Relaxed structures: Mn3Co7Pt2

In Mn3Co7Pt2, one Co atom in 14 (site 2 of 4) was replaced by Fe or Ni. All runs used one cell of 24 atoms, in which the atoms and the lattice relaxed.

Mn3Co7Pt2 (Pm), spin-polarized, relaxed in PBEsol (doubtful):
{"group": "Pm", "cell": {"a": 5.068, "b": 3.53, "c": 8.001, "beta": 108.42}, "sites": [["Co", "1a", 0.1821, 0, 0.3423], ["Co", "1a", 0.4813, 0, 0], ["Co", "1a", 0.8398, 0, 0.6576], ["Co", "1b", 0.0061, 0.5, 0.507], ["Co", "1b", 0.1653, 0.5, 0.8318], ["Co", "1b", 0.3336, 0.5, 0.1683], ["Co", "1b", 0.499, 0.5, 0.493], ["Mn", "1a", 0.0202, 0, 0], ["Mn", "1a", 0.3166, 0, 0.6586], ["Mn", "1a", 0.6579, 0, 0.3414], ["Pt", "1b", 0.6616, 0.5, 0.825], ["Pt", "1b", 0.8365, 0.5, 0.175]]}

Fe substituting for Co (site 2 of 4) in Mn3Co7Pt2 (Pm), 1 in 14, spin-polarized, relaxed in PBEsol (doubtful):
24
Lattice="-3.5274 -0.0017 -5.0762 3.5274 -0.0017 -5.0762 0 -7.6035 -2.5406" pbc="T T T"
Co 0 -2.6 -10.202
Mn 0 -5.006 -10.108
Co -1.757 -6.322 -8.882
Co 1.757 -6.322 -8.882
Co -1.759 -3.857 -8.892
Co 1.759 -3.857 -8.892
Fe 0 -5.003 -7.676
Mn 0 -2.587 -7.548
Co 0 -0.003 -7.512
Co -1.76 -3.753 -6.362
Co 1.76 -3.753 -6.362
Pt -1.761 -6.276 -6.343
Pt 1.761 -6.276 -6.343
Co -1.761 -1.285 -6.342
Co 1.761 -1.285 -6.342
Mn 0 -0.01 -5.18
Co 0 -2.601 -5.139
Mn 0 -5.007 -5.003
Pt -1.765 -1.33 -3.802
Pt 1.765 -1.33 -3.802
Mn 0 -7.599 -2.646
Co 0 -5.002 -2.594
Mn 0 -2.601 -2.474
Co 0 -0.014 -2.449

Ni substituting for Co (site 2 of 4) in Mn3Co7Pt2 (Pm), 1 in 14, spin-polarized, relaxed in PBEsol (doubtful):
24
Lattice="-3.533 -0.0034 -5.075 3.533 -0.0034 -5.075 0 -7.6034 -2.5427" pbc="T T T"
Co 0 -2.615 -10.206
Co 0 -7.603 -10.063
Mn 0 -5.013 -10.099
Co -1.78 -6.335 -8.889
Co 1.78 -6.335 -8.889
Ni 0 -5.011 -7.659
Mn 0 -2.589 -7.547
Pt -1.77 -6.276 -6.346
Pt 1.77 -6.276 -6.346
Co -1.778 -3.747 -6.347
Co 1.778 -3.747 -6.347
Co -1.768 -1.282 -6.343
Co 1.768 -1.282 -6.343
Mn 0 -0.01 -5.175
Co 0 -2.617 -5.127
Co 0 -7.597 -4.986
Mn 0 -5.015 -5.01
Co -1.754 -3.852 -3.831
Co 1.754 -3.852 -3.831
Pt -1.766 -1.333 -3.803
Pt 1.766 -1.333 -3.803
Co 0 -4.997 -2.597
Mn 0 -2.595 -2.474
Mn 0 -0.001 -0.102
